Relaxed structures: Pt3PdGe2Si2

The amount of Ga in Pt3PdGe2Si2 was varied, by putting it in place of one Ge atom (site 2 of 2) in cells of 32 and 16 atoms. In each cell the atoms and the lattice relaxed.

Pt3PdGe2Si2 (Pm), relaxed in WC (SIESTA):
{"group": "Pm", "cell": {"a": 5.701, "b": 3.629, "c": 6.094, "beta": 90.31}, "sites": [["Ge", "1b", 0.3211, 0.5, 0.9159], ["Ge", "1b", 0.8158, 0.5, 0.5861], ["Pd", "1b", 0.4983, 0.5, 0.3021], ["Pt", "1a", 0.4963, 0, 0.6798], ["Pt", "1a", 0.9994, 0, 0.816], ["Pt", "1b", 0.999, 0.5, 0.1995], ["Si", "1a", 0.1805, 0, 0.4158], ["Si", "1a", 0.6897, 0, 0.0847]]}

Ga substituting for Ge (site 2 of 2) in Pt3PdGe2Si2 (Pm), 12.5% Ga, relaxed in r2SCAN (VASP):
32
Lattice="-5.6597 0 -6.0945 5.7181 0 -6.0993 -5.6889 -7.238 0.0024" pbc="T T T"
Pd -2.786 -5.428 -10.386
Pd -2.771 -1.811 -10.376
Si -4.614 -7.237 -9.643
Si -4.614 -3.62 -9.643
Ge -6.704 -5.428 -8.624
Ga -1.018 -5.428 -8.616
Ge -1.015 -1.821 -8.624
Pt -2.848 -7.236 -8.042
Pt -2.848 -3.621 -8.042
Pt -2.841 -0.001 -8.047
Pt -5.679 -3.613 -7.229
Pt 0.024 -3.601 -7.217
Pt 0.01 -0.006 -7.231
Ge -3.838 -5.428 -6.616
Ge -3.835 -1.812 -6.599
Ge 1.854 -1.807 -6.601
Si -7.415 -7.227 -5.581
Si -7.415 -3.63 -5.581
Si -1.738 -3.618 -5.612
Si 3.951 -0.001 -5.615
Pt -5.638 -5.428 -4.869
Pt 0.04 -5.428 -4.859
Pt -5.638 -1.818 -4.843
Pt 0.05 -1.801 -4.845
Pd -2.802 -5.428 -4.285
Pd -2.8 -1.808 -4.279
Si -4.677 -7.217 -3.518
Si -4.677 -3.64 -3.518
Ge -1.045 -1.798 -2.528
Pt -2.87 -3.618 -1.95
Pt -0.006 -0.018 -1.12
Ge -3.884 -5.428 -0.521

Ga substituting for Ge (site 2 of 2) in Pt3PdGe2Si2 (Pm), 12.5% Ga, relaxed in PBEsol (VASP):
32
Lattice="-5.6225 0 -6.0544 5.6768 0 -6.0556 -5.6497 -7.2219 0.0006" pbc="T T T"
Pd -2.796 -5.416 -10.292
Pd -2.783 -1.804 -10.283
Si -4.583 -3.612 -9.593
Si 1.067 0.001 -9.593
Ge -6.649 -5.416 -8.565
Ga -1.001 -5.416 -8.556
Ge -1.001 -1.818 -8.564
Pt -2.813 -3.611 -7.991
Pt -2.804 -0.001 -7.996
Pt 2.837 0 -7.992
Pt -5.628 -3.604 -7.175
Pt 0.036 -3.595 -7.162
Pt 0.022 -0.007 -7.176
Ge -3.803 -5.416 -6.577
Ge -3.8 -1.807 -6.559
Ge 1.849 -1.804 -6.56
Si -1.736 -3.61 -5.559
Si 3.914 -0.001 -5.559
Si -7.377 -7.213 -5.53
Si -7.377 -3.62 -5.53
Pt -5.623 -5.416 -4.86
Pt 0.016 -5.416 -4.847
Pt -5.625 -1.814 -4.834
Pt 0.025 -1.797 -4.835
Pd -2.809 -5.416 -4.235
Pd -2.81 -1.807 -4.228
Si -4.641 -7.201 -3.511
Si -4.641 -3.632 -3.511
Ge -1.028 -1.793 -2.509
Pt -2.831 -3.61 -1.941
Pt 0.009 -0.016 -1.107
Ge -3.843 -5.416 -0.521

Ga substituting for Ge (site 2 of 2) in Pt3PdGe2Si2 (Pm), 12.5% Ga, relaxed in WC (SIESTA):
32
Lattice="-5.6651 0 -6.0925 5.7267 0 -6.1001 -5.6959 -7.2425 0.0038" pbc="T T T"
Pd -2.815 -5.432 -10.359
Pd -2.806 -1.807 -10.351
Si -4.613 -7.242 -9.656
Si -4.613 -3.622 -9.656
Ge -6.701 -5.432 -8.618
Ga -1.008 -5.432 -8.612
Ge -1.008 -1.823 -8.622
Pt -2.828 -7.24 -8.05
Pt -2.828 -3.624 -8.05
Pt -2.819 0 -8.053
Pt -5.667 -3.613 -7.216
Pt 0.043 -3.608 -7.208
Pt 0.029 -0.008 -7.22
Ge -3.833 -5.432 -6.617
Ge -3.829 -1.813 -6.603
Ge 1.867 -1.809 -6.607
Si -7.43 -7.235 -5.562
Si -7.43 -3.629 -5.562
Si -1.741 -3.621 -5.594
Si 3.955 0 -5.598
Pt -5.672 -5.432 -4.888
Pt 0.016 -5.432 -4.883
Pt -5.672 -1.817 -4.866
Pt 0.024 -1.804 -4.87
Pd -2.835 -5.432 -4.261
Pd -2.836 -1.814 -4.255
Si -4.674 -7.222 -3.534
Si -4.674 -3.642 -3.534
Ge -1.039 -1.798 -2.526
Pt -2.85 -3.621 -1.957
Pt 0.013 -0.014 -1.112
Ge -3.874 -5.432 -0.521

Ga substituting for Ge (site 2 of 2) in Pt3PdGe2Si2 (Pm), 25% Ga, relaxed in r2SCAN (VASP):
16
Lattice="-5.6579 -3.6197 0.0017 5.6579 -3.6197 -0.0017 -0.0283 3.6197 6.1071" pbc="T T T"
Si -1.75 -3.604 0.499
Si 3.908 -3.636 0.498
Pt 0.009 -5.43 1.237
Pt 0.02 -1.81 1.238
Pd -2.834 -1.81 1.815
Pd 2.847 -1.81 1.815
Si 0.985 -3.608 2.574
Si 0.985 -0.012 2.574
Ga -1.063 -1.81 3.58
Ge 4.591 -1.81 3.568
Pt -2.883 0.004 4.158
Pt 2.775 -0.004 4.157
Pt -0.035 -3.643 4.977
Pt -0.035 0.023 4.977
Ge 1.764 -1.81 5.59
Ge 1.807 1.81 5.595

Ga substituting for Ge (site 2 of 2) in Pt3PdGe2Si2 (Pm), 25% Ga, relaxed in PBEsol (VASP):
16
Lattice="-5.6178 -3.6131 0.0001 5.6178 -3.6131 -0.0001 -0.0265 3.6131 6.0646" pbc="T T T"
Si -1.747 -3.597 0.512
Si 3.871 -3.629 0.511
Pt -0.012 -5.42 1.208
Pt -0.001 -1.807 1.207
Pd -2.84 -1.807 1.824
Pd 2.803 -1.807 1.824
Si 0.982 -3.601 2.541
Si 0.982 -0.012 2.541
Ge 4.571 -1.807 3.547
Ga -1.044 -1.807 3.557
Pt -2.844 0.005 4.125
Pt 2.774 -0.005 4.125
Pt -0.02 -3.634 4.948
Pt -0.02 0.021 4.948
Ge 1.765 -1.807 5.547
Ge 1.805 1.807 5.551

Ga substituting for Ge (site 2 of 2) in Pt3PdGe2Si2 (Pm), 25% Ga, relaxed in WC (SIESTA):
16
Lattice="-5.668 -3.6187 0.0028 5.668 -3.6187 -0.0028 -0.0296 3.6187 6.1103" pbc="T T T"
Si -1.758 -3.604 0.516
Si 3.91 -3.634 0.513
Pt -0.014 -5.428 1.214
Pt -0.006 -1.809 1.22
Pd -2.867 -1.809 1.841
Pd 2.824 -1.809 1.835
Si 0.992 -3.607 2.56
Si 0.992 -0.011 2.56
Ga -1.059 -1.809 3.587
Ge 4.606 -1.809 3.57
Pt 2.798 -0.003 4.148
Pt -2.87 0.003 4.151
Pt -0.022 -3.639 4.989
Pt -0.022 0.02 4.989
Ge 1.78 -1.809 5.59
Ge 1.814 1.809 5.594
